Relaxed structures: WTiAl10

A uniaxial stress strained WTiAl10 along [0001]. Positive strain is tensile. The atoms and the rest of the lattice relaxed, so that the only stress is the imposed one.

WTiAl10 (P312), -1% uniaxial strain along [0001], relaxed in PBEsol (VASP):
{"group": "P312", "cell": {"a": 4.914, "c": 8.868}, "sites": [["Al", "1a", 0, 0, 0], ["Al", "1b", 0, 0, 0.5], ["Al", "1d", "1/3", "2/3", 0.5], ["Al", "1e", "2/3", "1/3", 0], ["Al", "6l", 0.0043, 0.3395, 0.2484], ["Ti", "1f", "2/3", "1/3", 0.5], ["W", "1c", "1/3", "2/3", 0]]}

WTiAl10 (P312), -2% uniaxial strain along [0001], relaxed in PBEsol (VASP):
{"group": "P312", "cell": {"a": 4.928, "c": 8.779}, "sites": [["Al", "1a", 0, 0, 0], ["Al", "1b", 0, 0, 0.5], ["Al", "1d", "1/3", "2/3", 0.5], ["Al", "1e", "2/3", "1/3", 0], ["Al", "6l", 0.0045, 0.3402, 0.2487], ["Ti", "1f", "2/3", "1/3", 0.5], ["W", "1c", "1/3", "2/3", 0]]}

WTiAl10 (P312), -3% uniaxial strain along [0001], relaxed in PBEsol (VASP):
{"group": "P312", "cell": {"a": 4.945, "c": 8.689}, "sites": [["Al", "1a", 0, 0, 0], ["Al", "1b", 0, 0, 0.5], ["Al", "1d", "1/3", "2/3", 0.5], ["Al", "1e", "2/3", "1/3", 0], ["Al", "6l", 0.0049, 0.3412, 0.2491], ["Ti", "1f", "2/3", "1/3", 0.5], ["W", "1c", "1/3", "2/3", 0]]}

WTiAl10 (P312), -3% uniaxial strain along [0001], other dimensions held, relaxed in PBEsol (VASP):
{"group": "P312", "cell": {"a": 4.903, "c": 8.689}, "sites": [["Al", "1a", 0, 0, 0], ["Al", "1b", 0, 0, 0.5], ["Al", "1d", "1/3", "2/3", 0.5], ["Al", "1e", "2/3", "1/3", 0], ["Al", "6l", 0.0043, 0.3398, 0.2491], ["Ti", "1f", "2/3", "1/3", 0.5], ["W", "1c", "1/3", "2/3", 0]]}
